Relaxed structures: Ti2RuNiGe2

Films of Ti2RuNiGe2 were cut with (100) or (110) faces. Each has the bulk's composition, and bare surfaces. Indices refer to the conventional cell of the ordered crystal (Pmn21). The in-plane lattice was held at the bulk's, and all atoms relaxed.

Ti2RuNiGe2 (Pmn21), relaxed in PBEsol:
{"group": "Pmn2_1", "cell": {"a": 3.794, "b": 6.236, "c": 7.237}, "sites": [["Ge", "2a", 0, 0.0116, 0.8823], ["Ge", "2a", 0, 0.4984, 0.6174], ["Ni", "2a", 0, 0.3994, 0.9378], ["Ru", "2a", 0, 0.8864, 0.5661], ["Ti", "2a", 0, 0.2716, 0.3033], ["Ti", "2a", 0, 0.7818, 0.1931]]}

The (100) surface of Ti2RuNiGe2 (Pmn21), 11.4 Å film, relaxed in r2SCAN:
36
Lattice="6.2892 0 0 0 7.2499 0 0 0 22.485" pbc="T T F"
Ge 0.48 4.499 6.048
Ge 3.105 6.396 6.282
Ru 5.538 6.576 6.459
Ni 2.699 4.099 6.716
Ti 1.85 1.346 6.829
Ti 5.037 2.488 6.774
Ru 0.596 3.115 8.187
Ti 4.725 5.218 8.19
Ti 1.452 5.851 8.286
Ni 3.731 0.497 8.355
Ge 6.156 0.706 8.364
Ge 3.17 2.854 8.545
Ge 0.115 4.463 10.194
Ti 1.677 1.381 10.258
Ti 4.956 2.187 10.348
Ge 3.169 6.364 10.253
Ni 2.503 4.083 10.38
Ru 5.597 6.75 10.361
Ni 3.786 0.458 12.105
Ru 0.692 3.125 12.124
Ti 1.333 5.811 12.137
Ge 3.12 2.74 12.232
Ti 4.613 5.006 12.227
Ge 6.174 0.838 12.291
Ge 3.12 6.479 13.94
Ni 2.558 4.122 14.13
Ge 0.133 4.331 14.121
Ti 4.837 2.226 14.199
Ti 1.564 1.594 14.295
Ru 5.693 6.74 14.298
Ti 4.439 4.971 15.656
Ti 1.252 6.113 15.711
Ni 3.591 0.474 15.769
Ru 0.751 2.951 16.026
Ge 3.184 2.771 16.203
Ge 5.81 0.874 16.437

The (100) surface of Ti2RuNiGe2 (Pmn21), 11.4 Å film, relaxed in PBEsol:
36
Lattice="6.2357 0 0 0 7.2375 0 0 0 22.485" pbc="T T F"
Ge 0.441 4.567 6.081
Ge 3.084 6.385 6.308
Ru 5.503 6.651 6.511
Ti 1.81 1.326 6.841
Ti 4.994 2.433 6.796
Ni 2.652 4.101 6.759
Ru 0.582 3.126 8.159
Ti 4.66 5.172 8.204
Ti 1.424 5.863 8.318
Ni 3.701 0.467 8.369
Ge 6.113 0.736 8.436
Ge 3.14 2.808 8.555
Ge 0.096 4.442 10.177
Ti 1.683 1.365 10.283
Ge 3.142 6.339 10.253
Ti 4.912 2.183 10.385
Ni 2.497 4.064 10.373
Ru 5.554 6.729 10.391
Ni 3.739 0.445 12.112
Ru 0.682 3.11 12.094
Ti 1.324 5.801 12.1
Ge 3.094 2.721 12.232
Ti 4.553 4.983 12.202
Ge 6.14 0.823 12.308
Ge 3.096 6.427 13.93
Ge 0.122 4.355 14.049
Ni 2.534 4.086 14.116
Ti 4.812 2.245 14.167
Ti 1.575 1.553 14.281
Ru 5.654 6.745 14.326
Ti 4.425 4.945 15.644
Ni 3.583 0.482 15.726
Ti 1.242 6.052 15.689
Ru 0.732 3.033 15.974
Ge 3.152 2.766 16.177
Ge 5.794 0.948 16.404

The (110) surface of Ti2RuNiGe2 (Pmn21), 9.7 Å film, relaxed in r2SCAN:
36
Lattice="7.2499 0 0 0 7.3585 0 0 0 22.5175" pbc="T T F"
Ge 7.187 6.226 6.592
Ti 6.305 3.856 6.856
Ge 6.623 1.396 6.997
Ru 2.054 5.128 7.33
Ni 4.462 1.985 7.771
Ti 1.485 2.963 8.044
Ti 5.094 6.823 8.275
Ge 4.319 4.28 8.45
Ni 0.567 0.078 8.541
Ge 2.787 0.632 8.713
Ru 6.878 4.924 8.879
Ti 2.281 5.538 9.642
Ti 5.993 2.183 9.701
Ru 3.207 2.749 10.045
Ge 0.895 3.499 10.542
Ge 6.598 7.008 10.452
Ni 4.212 0.233 10.65
Ti 5.176 4.802 11.207
Ti 1.551 0.97 11.31
Ni 0.587 5.539 11.868
Ge 4.52 2.273 11.975
Ge 2.973 6.122 12.065
Ru 6.832 3.023 12.473
Ti 2.368 3.589 12.816
Ti 5.906 0.234 12.876
Ru 3.253 0.848 13.639
Ge 6.412 5.14 13.805
Ni 4.192 5.694 13.976
Ge 0.694 1.492 14.068
Ti 1.469 6.308 14.243
Ti 5.11 2.809 14.473
Ni 0.837 3.786 14.746
Ru 5.679 0.644 15.188
Ge 2.998 4.376 15.521
Ti 2.68 1.916 15.662
Ge 3.562 6.904 15.926

The (110) surface of Ti2RuNiGe2 (Pmn21), 9.7 Å film, relaxed in PBEsol:
36
Lattice="7.2375 0 0 0 7.2991 0 0 0 22.5175" pbc="T T F"
Ge 7.186 6.184 6.613
Ti 6.289 3.83 6.885
Ge 6.615 1.388 7.028
Ru 2.077 5.143 7.371
Ni 4.452 1.983 7.78
Ti 1.48 2.952 8.061
Ti 5.08 6.775 8.276
Ge 4.32 4.262 8.48
Ni 0.567 0.088 8.572
Ge 2.778 0.624 8.706
Ru 6.878 4.888 8.891
Ti 5.986 2.169 9.719
Ti 2.279 5.493 9.668
Ru 3.205 2.728 10.046
Ge 0.895 3.462 10.543
Ge 6.566 6.945 10.452
Ni 4.19 0.233 10.652
Ti 5.15 4.77 11.224
Ti 1.531 0.955 11.294
Ni 0.571 5.493 11.866
Ge 4.514 2.263 11.975
Ge 2.948 6.08 12.066
Ru 6.824 2.997 12.471
Ti 5.897 0.232 12.85
Ti 2.368 3.556 12.798
Ru 3.259 0.837 13.627
Ge 6.397 5.101 13.812
Ni 4.186 5.637 13.945
Ge 0.702 1.464 14.038
Ti 1.462 6.249 14.241
Ti 5.099 2.774 14.457
Ni 0.833 3.742 14.738
Ru 5.695 0.582 15.146
Ge 2.996 4.337 15.489
Ti 2.67 1.896 15.633
Ge 3.567 6.841 15.905
